Crystal record: Au2V3S6Te (P-62m)

This crystal was modelled from Ag2V3S6Te (P-62m) by replacing Ag by Au.

VASP relaxed the cell in r2SCAN, with PBE PAW potentials (S, V_sv, Te, Au), a 500 eV cutoff, Gaussian smearing of 0.1 eV. A copy was also relaxed with PBEsol (Quantum ESPRESSO), the machine-learned potential PET-MAD-S 1.6 and LDA (VASP).

Computing times, on virtual CPUs of a shared Intel Xeon server
Method | k-points | One run
r2SCAN (VASP) | 6×6×4 | not given
r2SCAN (GPAW) | 6×6×4 | 2.6 min on 8 CPUs
PBEsol (Quantum ESPRESSO) | 6×6×4 | not given
LDA (VASP) | 6×6×4 | not given
rSCAN (VASP) | 6×6×4 | not given
PET-MAD-S 1.6 | n/a | under 1 s on 1 CPU
One run is the wall time to compute the 12-atom cell from scratch, at fixed geometry with those k-points, plus any analysis of its bands, orbitals and charges, which differs between methods.

The formation energy's elemental references include the S8 molecule. The density of states is a broadened average over interpolated bands, and can be 20% or more from the value at the Fermi level itself. A review of the runs doubts the density of states, as the average over energy may be far from the value at the Fermi level itself, and can even change the other way.

Property | Method and value
Formation energy (eV/atom) | r2SCAN gives −0.781, PBEsol gives −0.787, PET-MAD-S 1.6 gives −0.798, LDA gives −0.874
Volume per atom (Å³) | r2SCAN gives 17.42, PBEsol gives 16.70, PET-MAD-S 1.6 gives 17.52, LDA gives 16.36
Density of states within 0.4 eV of E_F (states/eV per atom) | r2SCAN gives 0.42, PBEsol gives 0.39, LDA gives 0.38

It has no band gap in r2SCAN, and the states at the Fermi level are mainly V d.

At 0 K, PET-MAD-S 1.6 finds a vibration that is very soft or unstable.

The crystal is hexagonal (P-62m). Its primitive cell in extended XYZ format, in Å:
12
Lattice="4.8072 0 -2.7755 -4.8072 0 -2.7755 0 7.8326 0" pbc="T T T"
S -1.602 1.473 -2.775
S -1.602 6.359 -2.775
S 1.602 1.473 -2.775
S 1.602 6.359 -2.775
S 0 1.347 0
S 0 6.486 0
V 0 0 -3.644
V 1.652 0 -0.954
V -1.652 0 -0.954
Au 1.602 3.916 -2.775
Au -1.602 3.916 -2.775
Te 0 3.916 0